Computed properties of GeSn6C (R3m)

This crystal was derived from GeSi6C (R3m; itself made from Si by substitution) by replacing Si by Sn.

We optimised the atoms and lattice with plane-wave r2SCAN in VASP, keeping the symmetry. We then ran the hybrid HSE06 (VASP) on the result. For comparison we relaxed it with PBEsol (VASP) and the machine-learned potential MACE-MPA-0.

Computing times, on virtual CPUs of a shared Intel Xeon server
Method | k-points | One run
r2SCAN (VASP) | 10×10×10 | 3.1 min on 16 CPUs
PBEsol (VASP) | 10×10×10 | 1.9 min on 12 CPUs
MS-PBEl (VASP) | 10×10×10 | 5.3 min on 12 CPUs
HSE06 (VASP) | 8×8×8 | 2.2 h on 16 CPUs
MACE-MPA-0 | n/a | under 1 s on 1 CPU
One run is the wall time to compute the 8-atom cell from scratch, at fixed geometry with those k-points, plus any analysis of its bands, orbitals and charges, which differs between methods. HSE06 (VASP) takes its exact exchange from every second k-point along each axis.

A machine-learned potential finds that this structure, once disturbed, distorts and gains at least 174 meV per atom. The formation energy's elemental references include diamond-cubic C. HSE06 tends to make a metal's bands too wide and its moments too large, so a GGA is often nearer to measurement. The density of states is a broadened average over interpolated bands, and can be 20% or more from the value at the Fermi level itself.

The crystal is trigonal (R3m). Its primitive cell in POSCAR format:
GeSn6C
1.0
-4.3618 0 0
2.1809 -3.7774 0
2.1809 1.2591 14.4005
C Sn Ge
1 6 1
Direct
0.7474 0.8737 0.6211
0.8478 0.9239 0.7716
0.237 0.6185 0.8555
0.8836 0.4418 0.3254
0.2704 0.1352 0.4055
0.3667 0.6834 0.0501
0.7534 0.3767 0.13
0.3938 0.1969 0.5907

Formation energy (eV/atom): r2SCAN gives 0.605, PBEsol gives 0.584, MACE-MPA-0 gives 0.505
Volume per atom (Å³): r2SCAN gives 29.66, PBEsol gives 29.02, MACE-MPA-0 gives 29.52
Bulk modulus (GPa): MACE-MPA-0 gives 47
Density of states at E_F (states/eV per atom): r2SCAN gives 0.29, HSE06 gives 0.21, PBEsol gives 0.33

It has no band gap in r2SCAN. It has none in HSE06 either.

At 0 K, MACE-MPA-0 finds it unstable, with imaginary vibration in a supercell of 32 atoms (down to 150i cm⁻¹). In r2SCAN it is unstable against its elements.